Relaxed structures: KB2C6

A uniaxial stress strained KB2C6 along [010]. Positive strain is tensile. Indices refer to the conventional cell of the ordered crystal (Amm2). On the hexagonal axes of the simpler crystal in which B and C aren't told apart, [010] is of the type <11-20>. The atoms and the rest of the lattice relaxed, so that the only stress is the imposed one.

KB2C6 (Amm2), +0.5% uniaxial strain along [010], relaxed in PBE (VASP):
{"group": "Amm2", "cell": {"a": 5.468, "b": 5.137, "c": 9.029}, "sites": [["B", "4d", 0, 0.2492, 0.4154], ["C", "2a", 0, 0, 0.1672], ["C", "2a", 0, 0, 0.3245], ["C", "2a", 0, 0, 0.6671], ["C", "2a", 0, 0, 0.8248], ["C", "4d", 0, 0.2496, 0.5858], ["K", "2b", 0.5, 0, 0.014]]}

KB2C6 (Amm2), +1% uniaxial strain along [010], relaxed in PBE (VASP):
{"group": "Amm2", "cell": {"a": 5.469, "b": 5.163, "c": 9.017}, "sites": [["B", "4d", 0, 0.2493, 0.4152], ["C", "2a", 0, 0, 0.1673], ["C", "2a", 0, 0, 0.3248], ["C", "2a", 0, 0, 0.6671], ["C", "2a", 0, 0, 0.8251], ["C", "4d", 0, 0.2496, 0.5859], ["K", "2b", 0.5, 0, 0.0138]]}

KB2C6 (Amm2), +1.5% uniaxial strain along [010], relaxed in PBE (VASP):
{"group": "Amm2", "cell": {"a": 5.469, "b": 5.188, "c": 9.006}, "sites": [["B", "4d", 0, 0.2493, 0.4148], ["C", "2a", 0, 0, 0.1673], ["C", "2a", 0, 0, 0.3252], ["C", "2a", 0, 0, 0.6671], ["C", "2a", 0, 0, 0.8254], ["C", "4d", 0, 0.2495, 0.5859], ["K", "2b", 0.5, 0, 0.0135]]}

KB2C6 (Amm2), +1.5% uniaxial strain along [010], other dimensions held, relaxed in PBE (VASP):
{"group": "Amm2", "cell": {"a": 5.468, "b": 5.188, "c": 9.045}, "sites": [["B", "4d", 0, 0.2493, 0.4149], ["C", "2a", 0, 0, 0.1674], ["C", "2a", 0, 0, 0.325], ["C", "2a", 0, 0, 0.6672], ["C", "2a", 0, 0, 0.8253], ["C", "4d", 0, 0.2495, 0.586], ["K", "2b", 0.5, 0, 0.0135]]}
